Tetragonal TiPd6Bi from first principles

The starting structure is a calculated one from the Alexandria database (agm005753727).

r2SCAN: meta-GGA DFT (VASP), gave the structure
PBEsol: plane-wave DFT (VASP), relaxed for itself
PET-OMAD-S: machine-learned potential, relaxed for itself

Computing times, on virtual CPUs of a shared Intel Xeon server
Method | k-points | One run
r2SCAN (VASP) | 9×9×5 | not given
r2SCAN (GPAW) | 9×9×5 | 5.4 min on 8 CPUs
PBEsol (VASP) | 9×9×5 | not given
r2SCAN-L (VASP) | 9×9×5 | not given
PET-OMAD-S | n/a | under 1 s on 1 CPU
One run is the wall time to compute the 8-atom cell from scratch, at fixed geometry with those k-points, plus any analysis of its bands, orbitals and charges, which differs between methods.

The density of states is a broadened average over interpolated bands, and can be 20% or more from the value at the Fermi level itself.

The crystal is tetragonal (P4/mmm). Its primitive cell in extended XYZ format, in Å:
8
Lattice="3.9998 0 0 0 3.9998 0 0 0 8.0356" pbc="T T T"
Ti 0 0 0
Pd 2 2 0
Pd 2 2 4.018
Pd 0 2 1.853
Pd 0 2 6.183
Pd 2 0 1.853
Pd 2 0 6.183
Bi 0 0 4.018

Property | r2SCAN | PBEsol | PET-OMAD-S
Formation energy (eV/atom) | −0.437 | −0.455 | −0.477
Volume per atom (Å³) | 16.07 | 15.63 | 15.67
Bulk modulus (GPa) | n/a | n/a | 158
Density of states at E_F (states/eV per atom) | 0.49 | 0.48 | n/a

It has no band gap in r2SCAN, and the states at the Fermi level are mainly Pd d and Ti d.

At 0 K, PET-OMAD-S finds no imaginary vibration in a supercell of 32 atoms.